Relaxed structures: HfNi2

In HfNi2, every Hf atom was replaced by Zr or La. Each began in the structure of HfNi2, and the atoms and the lattice relaxed within its symmetry.

ZrNi2 (Fd-3m), relaxed in PBEsol (VASP):
{"group": "Fd-3m", "origin": 2, "cell": {"a": 6.873}, "sites": [["Ni", "16c", 0, 0, 0], ["Zr", "8b", 0.125, 0.125, 0.625]]}

LaNi2 (Fd-3m), held on the lattice of HfNi2, spin-polarized, relaxed in PBEsol (VASP):
{"group": "Fd-3m", "origin": 2, "cell": {"a": 6.825}, "sites": [["La", "8b", 0.125, 0.125, 0.625], ["Ni", "16c", 0, 0, 0]]}
